Relaxed structures: In3Al2P4Sb

Films of In3Al2P4Sb with (010) faces were cut to different thicknesses. Each has the bulk's composition, and bare surfaces. Indices refer to the conventional cell of the ordered crystal (Cm). The in-plane lattice was held at the bulk's, and all atoms relaxed.

In3Al2P4Sb (Cm), relaxed in PBEsol (VASP):
{"group": "Cm", "cell": {"a": 21.526, "b": 4.116, "c": 5.806, "beta": 105.46}, "sites": [["Al", "2a", 0.3134, 0.5, 0.8229], ["Al", "2a", 0.3967, 0, 0.4037], ["In", "2a", 0.0902, 0.5, 0.5992], ["In", "2a", 0.2053, 0, 0.1627], ["In", "2a", 0.4945, 0.5, 0.0036], ["P", "2a", 0.0957, 0, 0.8575], ["P", "2a", 0.3115, 0, 0.0424], ["P", "2a", 0.3978, 0.5, 0.629], ["P", "2a", 0.4892, 0, 0.2553], ["Sb", "2a", 0.2059, 0.5, 0.4739]]}

The (010) surface of In3Al2P4Sb (Cm), 4.1 Å film, relaxed in PBEsol (VASP):
20
Lattice="20.7473 0.0002 0 -0.0194 5.8058 0 0 0 15.0583" pbc="T T F"
Sb 16.496 1.779 5.757
P 0.208 1.761 6.289
P 12.461 1.571 6.352
P 8.264 1.734 6.366
P 4.043 1.576 6.541
Al 14.366 2.684 7.091
In 18.773 2.741 7.092
Al 2.115 2.648 7.308
In 10.407 2.683 7.289
In 6.158 2.595 7.486
In 16.522 5.498 7.572
In 0.023 5.586 7.77
Al 12.479 5.551 7.75
Al 3.982 5.586 7.967
In 8.389 5.644 7.967
P 14.407 4.479 8.517
P 2.078 4.474 8.706
P 18.628 4.637 8.692
P 10.572 4.664 8.769
Sb 6.112 4.682 9.302

The (010) surface of In3Al2P4Sb (Cm), 6.2 Å film, relaxed in PBEsol (VASP):
30
Lattice="20.7473 0.0002 0 -0.0194 5.8058 0 0 0 17.1165" pbc="T T F"
Sb 16.475 1.47 5.98
P 8.369 1.41 6.198
P 0.194 1.555 6.297
P 3.924 1.361 6.41
P 12.514 1.367 6.455
In 6.159 2.489 6.78
In 18.804 2.79 6.81
In 10.417 2.712 6.859
Al 2.097 2.7 6.978
Al 14.351 2.698 6.976
Al 12.499 0.224 8.558
In 16.495 0.184 8.558
In 0.096 0.29 8.558
Al 3.895 0.321 8.558
In 8.489 0.336 8.558
P 2.109 4.478 8.558
P 14.357 4.465 8.558
Sb 6.106 4.649 8.558
P 10.525 4.62 8.558
P 18.691 4.644 8.558
Al 2.097 2.7 10.138
Al 14.351 2.698 10.141
In 6.159 2.489 10.337
In 10.417 2.712 10.257
In 18.804 2.79 10.307
P 3.924 1.361 10.707
P 12.514 1.367 10.661
P 0.194 1.555 10.82
P 8.369 1.41 10.918
Sb 16.475 1.47 11.137

The (010) surface of In3Al2P4Sb (Cm), 8.2 Å film, relaxed in PBEsol (VASP):
40
Lattice="20.7473 0.0002 0 -0.0194 5.8058 0 0 0 19.1748" pbc="T T F"
Sb 16.444 1.528 5.863
P 8.375 1.424 6.214
P 0.239 1.563 6.259
P 3.929 1.338 6.454
P 12.491 1.362 6.474
In 6.164 2.426 6.919
In 18.808 2.67 6.882
In 10.404 2.676 7.017
Al 2.117 2.648 7.112
Al 14.34 2.624 7.088
In 16.48 5.803 8.249
In 0.102 0.17 8.387
Al 12.489 0.142 8.487
Al 3.917 0.212 8.519
In 8.473 0.238 8.478
P 18.708 4.564 8.54
P 14.328 4.411 8.611
Sb 6.107 4.567 8.643
P 2.119 4.408 8.669
P 10.528 4.577 8.658
P 12.502 1.506 10.506
P 0.164 1.674 10.517
Sb 16.491 1.664 10.532
P 3.964 1.508 10.564
P 8.344 1.661 10.635
Al 2.105 3.045 10.687
Al 14.281 3.115 10.656
In 18.837 3.141 10.697
In 10.466 3.073 10.788
In 6.116 2.9 10.926
Al 3.957 5.527 12.087
Al 12.481 5.551 12.063
In 0.021 5.579 12.158
In 16.528 5.329 12.256
In 8.425 5.573 12.293
P 14.293 4.241 12.721
P 2.107 4.265 12.701
P 10.603 4.466 12.916
P 18.739 4.327 12.961
Sb 6.061 4.431 13.312
